Relaxed structures: MgY2Ge2

One point defect at a time was put into MgY2Ge2: Mg vacancy; Y vacancy. The perfect cell has 30 atoms. Its lattice was held, and the atoms relaxed.

A neutral Mg vacancy in MgY2Ge2 (P4/mbm), 30-atom cell, relaxed in PBEsol (VASP):
{"group": "P4/m", "cell": {"a": 7.201, "c": 12.567}, "sites": [["Ge", "4j", 0.1232, 0.3786, 0], ["Ge", "8l", 0.123, 0.3758, 0.3321], ["Mg", "1c", 0.5, 0.5, 0], ["Mg", "2g", 0, 0, 0.3368], ["Mg", "2h", 0.5, 0.5, 0.3307], ["Y", "4k", 0.1781, 0.6758, 0.5], ["Y", "8l", 0.1754, 0.6816, 0.1636]]}

A neutral Y vacancy in MgY2Ge2 (P4/mbm), 30-atom cell, relaxed in PBEsol (VASP):
{"group": "Amm2", "cell": {"a": 12.567, "b": 10.184, "c": 10.184}, "sites": [["Ge", "2a", 0, 0, 0.3771], ["Ge", "2a", 0, 0, 0.6236], ["Ge", "4c", 0.3335, 0, 0.3741], ["Ge", "4c", 0.3381, 0, 0.6233], ["Ge", "4d", 0, 0.1238, 0.9994], ["Ge", "8f", 0.3346, 0.1229, 0.0011], ["Mg", "4d", 0, 0.2497, 0.7502], ["Mg", "8f", 0.3366, 0.2464, 0.7513], ["Y", "2b", 0.5, 0, 0.168], ["Y", "4c", 0.1664, 0, 0.1768], ["Y", "4c", 0.1675, 0, 0.8231], ["Y", "4e", 0.5, 0.1742, 0.5019], ["Y", "8f", 0.1684, 0.1772, 0.5004]]}
